Relaxed structures: Mg2Zn2S3Se

One point defect at a time was put into Mg2Zn2S3Se: Mg-on-Zn antisite (next to 1 S and 3 Se); Se vacancy. The perfect cell has 32 atoms. Its lattice was held, and the atoms relaxed.

A neutral Mg-on-Zn antisite (next to 1 S and 3 Se) in Mg2Zn2S3Se (P3m1), 32-atom cell, relaxed in PBEsol (VASP):
{"group": "P3m1", "cell": {"a": 7.888, "c": 12.864}, "sites": [["Mg", "1a", 0, 0, 0.2512], ["Mg", "1a", 0, 0, 0.7556], ["Mg", "1b", "1/3", "2/3", 0.9958], ["Mg", "3d", 0.0013, 0.5007, 0.2519], ["Mg", "3d", 0.336, 0.168, 0.9993], ["S", "1a", 0, 0, 0.4422], ["S", "1a", 0, 0, 0.9428], ["S", "1b", "1/3", "2/3", 0.1857], ["S", "3d", 0.0014, 0.5007, 0.4421], ["S", "3d", 0.3345, 0.1673, 0.1887], ["S", "3d", 0.5003, 0.0006, 0.9334], ["Se", "1b", "1/3", "2/3", 0.6879], ["Se", "3d", 0.3416, 0.1708, 0.6842], ["Zn", "1b", "1/3", "2/3", 0.4974], ["Zn", "3d", 0.3347, 0.1673, 0.4945], ["Zn", "3d", 0.5005, 0.0009, 0.753]]}

A neutral Se vacancy in Mg2Zn2S3Se (P3m1), 32-atom cell, relaxed in PBEsol (VASP):
31
Lattice="7.8879 0 0 -3.9439 6.8311 0 0 0 12.864" pbc="T T T"
S 1.895 5.739 2.342
S -0.017 2.29 2.406
S 3.922 2.273 2.447
S -1.977 5.717 2.44
Mg 3.883 4.594 3.195
Mg 1.925 1.167 3.35
Mg 5.912 1.16 3.317
Mg -0.019 4.552 3.315
S 3.855 4.615 5.669
S 5.857 1.219 5.801
S 1.771 1.267 5.848
S -0.088 4.595 5.795
Zn 3.823 2.323 6.361
Zn -2.068 5.793 6.363
Zn 1.909 5.744 6.464
Zn -0.238 2.437 6.949
Se 3.976 2.38 8.824
Se -2.033 5.609 8.822
Se 1.83 5.771 8.893
Zn 6.228 1.469 9.419
Zn -0.17 4.014 9.381
Zn 3.792 4.653 9.738
Zn 2.527 0.816 9.854
S 6.013 1.167 11.824
S 0.013 4.432 11.797
S 2.082 1.067 12.059
S 3.947 4.546 12.053
Mg 1.919 5.704 12.699
Mg 0.057 2.238 12.818
Mg 4.066 2.255 12.844
Mg -1.89 5.582 12.835
